Relaxed structures: InGa5Sb6

Biaxial strain was applied to InGa5Sb6 in the (0001) plane. Positive strain is tensile. The atoms and the rest of the lattice relaxed, so that the only stress is the imposed one.

InGa5Sb6 (R3), relaxed in PBEsol+D3 (GPAW):
{"group": "R3", "cell": {"a": 7.497, "c": 21.424}, "sites": [["Ga", "3a", 0, 0, 0.3363], ["Ga", "3a", 0, 0, 0.9981], ["Ga", "9b", 0.0045, 0.3376, 0.8334], ["In", "3a", 0, 0, 0.6667], ["Sb", "3a", 0, 0, 0.122], ["Sb", "3a", 0, 0, 0.4603], ["Sb", "3a", 0, 0, 0.7961], ["Sb", "9b", 0.0165, 0.3369, 0.9567]]}

InGa5Sb6 (R3), relaxed in rMS-RPBEl (VASP):
{"group": "R3", "cell": {"a": 7.623, "c": 21.789}, "sites": [["Ga", "3a", 0, 0, 0.3359], ["Ga", "3a", 0, 0, 0.9973], ["Ga", "9b", 0.0063, 0.3372, 0.8338], ["In", "3a", 0, 0, 0.6665], ["Sb", "3a", 0, 0, 0.1217], ["Sb", "3a", 0, 0, 0.4604], ["Sb", "3a", 0, 0, 0.796], ["Sb", "9b", 0.0169, 0.337, 0.9568]]}

InGa5Sb6 (R3), relaxed in HSE06 (VASP):
{"group": "R3", "cell": {"a": 7.573, "c": 21.611}, "sites": [["Ga", "3a", 0, 0, 0.0017], ["Ga", "3a", 0, 0, 0.6643], ["Ga", "9b", 0.0005, 0.3296, 0.8333], ["In", "3a", 0, 0, 0.3335], ["Sb", "3a", 0, 0, 0.2039], ["Sb", "3a", 0, 0, 0.5399], ["Sb", "3a", 0, 0, 0.8776], ["Sb", "9b", 0.0031, 0.3498, 0.3765]]}

InGa5Sb6 (R3), relaxed in LDA (CP2K):
{"group": "R3", "cell": {"a": 7.475, "c": 21.359}, "sites": [["Ga", "3a", 0, 0, 0.3363], ["Ga", "3a", 0, 0, 0.9982], ["Ga", "9b", 0.0045, 0.3374, 0.8334], ["In", "3a", 0, 0, 0.6664], ["Sb", "3a", 0, 0, 0.1222], ["Sb", "3a", 0, 0, 0.4603], ["Sb", "3a", 0, 0, 0.7961], ["Sb", "9b", 0.0173, 0.3368, 0.9567]]}

InGa5Sb6 (R3), -2% biaxial strain in the (0001) plane, relaxed in r2SCAN (our DFT code):
{"group": "R3", "cell": {"a": 7.418, "c": 21.794}, "sites": [["Ga", "3a", 0, 0, 0.0015], ["Ga", "3a", 0, 0, 0.6632], ["Ga", "9b", 0.0001, 0.3285, 0.8326], ["In", "3a", 0, 0, 0.3323], ["Sb", "3a", 0, 0, 0.2041], ["Sb", "3a", 0, 0, 0.5404], ["Sb", "3a", 0, 0, 0.8788], ["Sb", "9b", 0.0039, 0.3509, 0.3773]]}

InGa5Sb6 (R3), -2% biaxial strain in the (0001) plane, relaxed in PBEsol (our DFT code):
{"group": "R3", "cell": {"a": 7.39, "c": 21.731}, "sites": [["Ga", "3a", 0, 0, 0.3374], ["Ga", "3a", 0, 0, 0.9982], ["Ga", "9b", 0.0001, 0.328, 0.1674], ["In", "3a", 0, 0, 0.6678], ["Sb", "3a", 0, 0, 0.1208], ["Sb", "3a", 0, 0, 0.4599], ["Sb", "3a", 0, 0, 0.796], ["Sb", "9b", 0.0179, 0.3378, 0.9559]]}

InGa5Sb6 (R3), -2% biaxial strain in the (0001) plane, relaxed in rMS-RPBEl (VASP):
{"group": "R3", "cell": {"a": 7.47, "c": 21.947}, "sites": [["Ga", "3a", 0, 0, 0.0015], ["Ga", "3a", 0, 0, 0.6621], ["Ga", "9b", 0.0024, 0.3294, 0.8325], ["In", "3a", 0, 0, 0.3335], ["Sb", "3a", 0, 0, 0.2052], ["Sb", "3a", 0, 0, 0.5394], ["Sb", "3a", 0, 0, 0.8789], ["Sb", "9b", 0.0043, 0.3518, 0.3773]]}

InGa5Sb6 (R3), -2% biaxial strain in the (0001) plane, relaxed in HSE06 (VASP):
{"group": "R3", "cell": {"a": 7.421, "c": 21.791}, "sites": [["Ga", "3a", 0, 0, 0.3367], ["Ga", "3a", 0, 0, 0.9985], ["Ga", "9b", 0, 0.3286, 0.1673], ["In", "3a", 0, 0, 0.6678], ["Sb", "3a", 0, 0, 0.1213], ["Sb", "3a", 0, 0, 0.4596], ["Sb", "3a", 0, 0, 0.7958], ["Sb", "9b", 0.0168, 0.3371, 0.956]]}

InGa5Sb6 (R3), -2% biaxial strain in the (0001) plane, relaxed in LDA (CP2K):
{"group": "R3", "cell": {"a": 7.324, "c": 21.548}, "sites": [["Ga", "3a", 0, 0, 0.0016], ["Ga", "3a", 0, 0, 0.6628], ["Ga", "9b", 0.0052, 0.3384, 0.4993], ["In", "3a", 0, 0, 0.3322], ["Sb", "3a", 0, 0, 0.2041], ["Sb", "3a", 0, 0, 0.5403], ["Sb", "3a", 0, 0, 0.879], ["Sb", "9b", 0.0042, 0.351, 0.3774]]}

InGa5Sb6 (R3), -1% biaxial strain in the (0001) plane, relaxed in r2SCAN (our DFT code):
{"group": "R3", "cell": {"a": 7.494, "c": 21.709}, "sites": [["Ga", "3a", 0, 0, 0.0016], ["Ga", "3a", 0, 0, 0.6637], ["Ga", "9b", 0.0004, 0.3291, 0.8329], ["In", "3a", 0, 0, 0.3329], ["Sb", "3a", 0, 0, 0.204], ["Sb", "3a", 0, 0, 0.5401], ["Sb", "3a", 0, 0, 0.8782], ["Sb", "9b", 0.0035, 0.3508, 0.3769]]}

InGa5Sb6 (R3), -1% biaxial strain in the (0001) plane, relaxed in PBEsol (our DFT code):
{"group": "R3", "cell": {"a": 7.466, "c": 21.63}, "sites": [["Ga", "3a", 0, 0, 0.3368], ["Ga", "3a", 0, 0, 0.9982], ["Ga", "9b", 0.0049, 0.338, 0.8337], ["In", "3a", 0, 0, 0.6671], ["Sb", "3a", 0, 0, 0.1215], ["Sb", "3a", 0, 0, 0.4601], ["Sb", "3a", 0, 0, 0.7961], ["Sb", "9b", 0.0177, 0.3373, 0.9563]]}

InGa5Sb6 (R3), -1% biaxial strain in the (0001) plane, relaxed in HSE06 (VASP):
{"group": "R3", "cell": {"a": 7.496, "c": 21.694}, "sites": [["Ga", "3a", 0, 0, 0.0015], ["Ga", "3a", 0, 0, 0.6638], ["Ga", "9b", 0.0003, 0.3292, 0.833], ["In", "3a", 0, 0, 0.3329], ["Sb", "3a", 0, 0, 0.2041], ["Sb", "3a", 0, 0, 0.5402], ["Sb", "3a", 0, 0, 0.878], ["Sb", "9b", 0.0033, 0.3499, 0.3769]]}

InGa5Sb6 (R3), -1% biaxial strain in the (0001) plane, relaxed in LDA (CP2K):
{"group": "R3", "cell": {"a": 7.399, "c": 21.455}, "sites": [["Ga", "3a", 0, 0, 0.3367], ["Ga", "3a", 0, 0, 0.9984], ["Ga", "9b", 0.0048, 0.3379, 0.8337], ["In", "3a", 0, 0, 0.6671], ["Sb", "3a", 0, 0, 0.1216], ["Sb", "3a", 0, 0, 0.4601], ["Sb", "3a", 0, 0, 0.796], ["Sb", "9b", 0.0175, 0.3371, 0.9563]]}

InGa5Sb6 (R3), +1% biaxial strain in the (0001) plane, relaxed in r2SCAN (our DFT code):
{"group": "R3", "cell": {"a": 7.645, "c": 21.551}, "sites": [["Ga", "3a", 0, 0, 0.3355], ["Ga", "3a", 0, 0, 0.9981], ["Ga", "9b", 0.0043, 0.3368, 0.8332], ["In", "3a", 0, 0, 0.6659], ["Sb", "3a", 0, 0, 0.1227], ["Sb", "3a", 0, 0, 0.4603], ["Sb", "3a", 0, 0, 0.7963], ["Sb", "9b", 0.0172, 0.3363, 0.9571]]}

InGa5Sb6 (R3), +1% biaxial strain in the (0001) plane, relaxed in PBEsol (our DFT code):
{"group": "R3", "cell": {"a": 7.616, "c": 21.445}, "sites": [["Ga", "3a", 0, 0, 0.3358], ["Ga", "3a", 0, 0, 0.9979], ["Ga", "9b", 0.0044, 0.3371, 0.833], ["In", "3a", 0, 0, 0.6659], ["Sb", "3a", 0, 0, 0.1226], ["Sb", "3a", 0, 0, 0.4607], ["Sb", "3a", 0, 0, 0.7964], ["Sb", "9b", 0.0172, 0.3366, 0.9571]]}

InGa5Sb6 (R3), +1% biaxial strain in the (0001) plane, relaxed in HSE06 (VASP):
{"group": "R3", "cell": {"a": 7.648, "c": 21.539}, "sites": [["Ga", "3a", 0, 0, 0.3353], ["Ga", "3a", 0, 0, 0.9981], ["Ga", "9b", 0.0041, 0.3367, 0.8332], ["In", "3a", 0, 0, 0.666], ["Sb", "3a", 0, 0, 0.1228], ["Sb", "3a", 0, 0, 0.4602], ["Sb", "3a", 0, 0, 0.7962], ["Sb", "9b", 0.0163, 0.3361, 0.9572]]}

InGa5Sb6 (R3), +1% biaxial strain in the (0001) plane, relaxed in LDA (CP2K):
{"group": "R3", "cell": {"a": 7.549, "c": 21.272}, "sites": [["Ga", "3a", 0, 0, 0.0019], ["Ga", "3a", 0, 0, 0.6642], ["Ga", "9b", 0.0007, 0.3297, 0.8336], ["In", "3a", 0, 0, 0.3341], ["Sb", "3a", 0, 0, 0.2037], ["Sb", "3a", 0, 0, 0.5394], ["Sb", "3a", 0, 0, 0.8773], ["Sb", "9b", 0.0031, 0.3504, 0.3762]]}

InGa5Sb6 (R3), +2% biaxial strain in the (0001) plane, relaxed in r2SCAN (our DFT code):
{"group": "R3", "cell": {"a": 7.721, "c": 21.479}, "sites": [["Ga", "3a", 0, 0, 0.3351], ["Ga", "3a", 0, 0, 0.998], ["Ga", "9b", 0.0042, 0.3364, 0.8329], ["In", "3a", 0, 0, 0.6655], ["Sb", "3a", 0, 0, 0.1231], ["Sb", "3a", 0, 0, 0.4606], ["Sb", "3a", 0, 0, 0.7965], ["Sb", "9b", 0.017, 0.336, 0.9574]]}

InGa5Sb6 (R3), +2% biaxial strain in the (0001) plane, relaxed in PBEsol (our DFT code):
{"group": "R3", "cell": {"a": 7.692, "c": 21.344}, "sites": [["Ga", "3a", 0, 0, 0.0023], ["Ga", "3a", 0, 0, 0.6646], ["Ga", "9b", 0.0009, 0.33, 0.834], ["In", "3a", 0, 0, 0.3347], ["Sb", "3a", 0, 0, 0.2033], ["Sb", "3a", 0, 0, 0.539], ["Sb", "3a", 0, 0, 0.8769], ["Sb", "9b", 0.0029, 0.3504, 0.3758]]}

InGa5Sb6 (R3), +2% biaxial strain in the (0001) plane, relaxed in PBEsol+D3 (GPAW):
{"group": "R3", "cell": {"a": 7.646, "c": 21.244}, "sites": [["Ga", "3a", 0, 0, 0.3352], ["Ga", "3a", 0, 0, 0.9979], ["Ga", "9b", 0.0039, 0.3367, 0.8327], ["In", "3a", 0, 0, 0.6656], ["Sb", "3a", 0, 0, 0.1231], ["Sb", "3a", 0, 0, 0.4607], ["Sb", "3a", 0, 0, 0.7965], ["Sb", "9b", 0.0159, 0.3362, 0.9575]]}

InGa5Sb6 (R3), +2% biaxial strain in the (0001) plane, relaxed in rMS-RPBEl (VASP):
{"group": "R3", "cell": {"a": 7.775, "c": 21.594}, "sites": [["Ga", "3a", 0, 0, 0.003], ["Ga", "3a", 0, 0, 0.6643], ["Ga", "9b", 0.0058, 0.3386, 0.5005], ["In", "3a", 0, 0, 0.3342], ["Sb", "3a", 0, 0, 0.203], ["Sb", "3a", 0, 0, 0.5391], ["Sb", "3a", 0, 0, 0.8777], ["Sb", "9b", 0.0036, 0.3499, 0.3759]]}

InGa5Sb6 (R3), +2% biaxial strain in the (0001) plane, relaxed in HSE06 (VASP):
{"group": "R3", "cell": {"a": 7.723, "c": 21.46}, "sites": [["Ga", "3a", 0, 0, 0.3346], ["Ga", "3a", 0, 0, 0.9978], ["Ga", "9b", 0.0039, 0.3363, 0.8332], ["In", "3a", 0, 0, 0.6652], ["Sb", "3a", 0, 0, 0.1231], ["Sb", "3a", 0, 0, 0.4603], ["Sb", "3a", 0, 0, 0.7961], ["Sb", "9b", 0.0159, 0.3358, 0.9577]]}

InGa5Sb6 (R3), +2% biaxial strain in the (0001) plane, relaxed in LDA (CP2K):
{"group": "R3", "cell": {"a": 7.623, "c": 21.187}, "sites": [["Ga", "3a", 0, 0, 0.3353], ["Ga", "3a", 0, 0, 0.9979], ["Ga", "9b", 0.0041, 0.3366, 0.8328], ["In", "3a", 0, 0, 0.6654], ["Sb", "3a", 0, 0, 0.1231], ["Sb", "3a", 0, 0, 0.4608], ["Sb", "3a", 0, 0, 0.7965], ["Sb", "9b", 0.0169, 0.3362, 0.9575]]}

InGa5Sb6 (R3), +2% biaxial strain in the (0001) plane, other dimensions held, relaxed in r2SCAN (our DFT code):
{"group": "R3", "cell": {"a": 7.721, "c": 21.626}, "sites": [["Ga", "3a", 0, 0, 0.3352], ["Ga", "3a", 0, 0, 0.9982], ["Ga", "9b", 0.0042, 0.3365, 0.8331], ["In", "3a", 0, 0, 0.6658], ["Sb", "3a", 0, 0, 0.123], ["Sb", "3a", 0, 0, 0.4603], ["Sb", "3a", 0, 0, 0.7964], ["Sb", "9b", 0.0169, 0.336, 0.9572]]}

InGa5Sb6 (R3), +2% biaxial strain in the (0001) plane, other dimensions held, relaxed in PBEsol (our DFT code):
{"group": "R3", "cell": {"a": 7.692, "c": 21.535}, "sites": [["Ga", "3a", 0, 0, 0.0021], ["Ga", "3a", 0, 0, 0.6646], ["Ga", "9b", 0.0008, 0.3299, 0.8337], ["In", "3a", 0, 0, 0.3342], ["Sb", "3a", 0, 0, 0.2035], ["Sb", "3a", 0, 0, 0.5394], ["Sb", "3a", 0, 0, 0.8771], ["Sb", "9b", 0.003, 0.3502, 0.3761]]}

InGa5Sb6 (R3), +2% biaxial strain in the (0001) plane, other dimensions held, relaxed in rMS-RPBEl (VASP):
{"group": "R3", "cell": {"a": 7.775, "c": 21.786}, "sites": [["Ga", "3a", 0, 0, 0.0027], ["Ga", "3a", 0, 0, 0.6641], ["Ga", "9b", 0.0029, 0.33, 0.8332], ["In", "3a", 0, 0, 0.335], ["Sb", "3a", 0, 0, 0.2043], ["Sb", "3a", 0, 0, 0.5389], ["Sb", "3a", 0, 0, 0.8775], ["Sb", "9b", 0.0034, 0.3504, 0.3761]]}

InGa5Sb6 (R3), +2% biaxial strain in the (0001) plane, other dimensions held, relaxed in HSE06 (VASP):
{"group": "R3", "cell": {"a": 7.723, "c": 21.606}, "sites": [["Ga", "3a", 0, 0, 0.3346], ["Ga", "3a", 0, 0, 0.9978], ["Ga", "9b", 0.0039, 0.3363, 0.8333], ["In", "3a", 0, 0, 0.6655], ["Sb", "3a", 0, 0, 0.1231], ["Sb", "3a", 0, 0, 0.4601], ["Sb", "3a", 0, 0, 0.7961], ["Sb", "9b", 0.0157, 0.3358, 0.9576]]}

InGa5Sb6 (R3), +2% biaxial strain in the (0001) plane, other dimensions held, relaxed in LDA (CP2K):
{"group": "R3", "cell": {"a": 7.623, "c": 21.363}, "sites": [["Ga", "3a", 0, 0, 0.3354], ["Ga", "3a", 0, 0, 0.9981], ["Ga", "9b", 0.0041, 0.3366, 0.833], ["In", "3a", 0, 0, 0.6657], ["Sb", "3a", 0, 0, 0.123], ["Sb", "3a", 0, 0, 0.4605], ["Sb", "3a", 0, 0, 0.7964], ["Sb", "9b", 0.0167, 0.3361, 0.9573]]}
